Crystal record: AgAlCOCl4 (P-1)

This crystal was built from CuAlCOCl4 (P-1) by replacing Cu by Ag.

r2SCAN+D3(BJ): meta-GGA DFT (our DFT code), gave the structure
HSE06+D3(BJ): hybrid DFT (our DFT code), relaxed for itself
rVV10: plane-wave DFT (our DFT code), relaxed for itself
MACE-MPA-0+D3(BJ): machine-learned potential, relaxed for itself

Computing times, on virtual CPUs of a shared AMD EPYC server
Method | k-points | One run
r2SCAN+D3(BJ) (our DFT code) | 4×5×4 | 2.8 min on 1 CPU
rVV10 (our DFT code) | 4×5×4 | 88 s on 1 CPU
r2SCAN+rVV10 (VASP) | 4×5×4 | not given
r2SCAN-L (VASP) | 4×5×4 | not given
HSE06+D3(BJ) (our DFT code) | 3×3×3 | 59 s on 2 CPUs
MACE-MPA-0+D3(BJ) | n/a | under 1 s on 1 CPU
One run is the wall time to compute the 16-atom cell from scratch, at fixed geometry with those k-points, plus any analysis of its bands, orbitals and charges, which differs between methods. Semilocal runs correct the energies, forces and stresses of HSE06+D3(BJ) (our DFT code) for a coarse k-mesh, and a single run's time leaves them out.

The formation energy's elemental references include diamond-cubic C. HSE06+D3(BJ) (our DFT code): In tests on layered crystals, this functional made a layer's own lattice about 1% too small, and put the layers about 3% too close. The HSE06+D3(BJ) k-mesh is coarse, which can put its gap about 0.05 eV off.

Property | r2SCAN+D3(BJ) | HSE06+D3(BJ) | rVV10 | MACE-MPA-0+D3(BJ)
Band gap (eV) | 4.51 | 5.75 | 3.83 | n/a
Formation energy (eV/atom) | −1.227 | −1.141 | −1.198 | −1.153
Volume per atom (Å³) | 24.03 | 24.06 | 23.89 | 25.31
Bulk modulus (GPa) | n/a | 10 | 12 | 6
Shear modulus (GPa) | n/a | 5 | 5 | 3

In r2SCAN+D3(BJ) the valence edge is mainly Ag d and Cl p; the conduction edge is mainly C p and O p. Local-orbital LDA in the program CP2K disagrees on the volume per atom, giving 22.07 Å³.

At 0 K, r2SCAN+D3(BJ) finds no imaginary vibration at the zone centre.

Triclinic, P-1 (No. 2), with a = 6.955 Å, b = 7.039 Å, c = 8.500 Å, α = 79.2°, β = 71.0°, γ = 81.0°
C 2i (0.344, 0.285, 0.211)
O 2i (0.493, 0.331, 0.209)
Al 2i (0.209, 0.253, 0.742)
Cl 2i (0.187, 0.034, 0.602), 2i (0.472, 0.182, 0.824), 2i (0.069, 0.733, 0.047), 2i (0.216, 0.527, 0.581)
Ag 2i (0.057, 0.228, 0.220)

Al has 4 Cl at 2.11 to 2.17 Å; Ag has 1 C at 2.07 and 2 Cl at 2.61 to 2.64 Å.